Relaxed structures: YTaC2

In YTaC2, one Ta atom in 7 was replaced by Zr, Nb or Hf. All runs used one cell of 28 atoms, in which the atoms and the lattice relaxed.

Zr substituting for Ta in YTaC2 (R-3m), 1 in 7, relaxed in LDA:
{"group": "R-3", "cell": {"a": 8.647, "c": 16.54}, "sites": [["C", "6c", 0, 0, 0.2607], ["C", "18f", 0.047, 0.8096, 0.4057], ["C", "18f", 0.0496, 0.804, 0.9266], ["Ta", "18f", 0.0474, 0.8098, 0.6668], ["Y", "3b", 0, 0, 0.5], ["Y", "18f", 0.0495, 0.8108, 0.1666], ["Zr", "3a", 0, 0, 0]]}

Nb substituting for Ta in YTaC2 (R-3m), 1 in 7, relaxed in LDA:
{"group": "R-3", "cell": {"a": 8.597, "c": 16.529}, "sites": [["C", "6c", 0, 0, 0.2608], ["C", "18f", 0.0473, 0.238, 0.4058], ["C", "18f", 0.0479, 0.2392, 0.9273], ["Nb", "3a", 0, 0, 0], ["Ta", "18f", 0.0478, 0.2382, 0.6667], ["Y", "3b", 0, 0, 0.5], ["Y", "18f", 0.0479, 0.238, 0.1666]]}

Hf substituting for Ta in YTaC2 (R-3m), 1 in 7, relaxed in LDA:
{"group": "R-3", "cell": {"a": 8.636, "c": 16.531}, "sites": [["C", "6c", 0, 0, 0.2607], ["C", "18f", 0.0472, 0.8097, 0.4058], ["C", "18f", 0.0491, 0.8053, 0.9269], ["Hf", "3a", 0, 0, 0], ["Ta", "18f", 0.0476, 0.8097, 0.6667], ["Y", "3b", 0, 0, 0.5], ["Y", "18f", 0.0489, 0.8105, 0.1666]]}
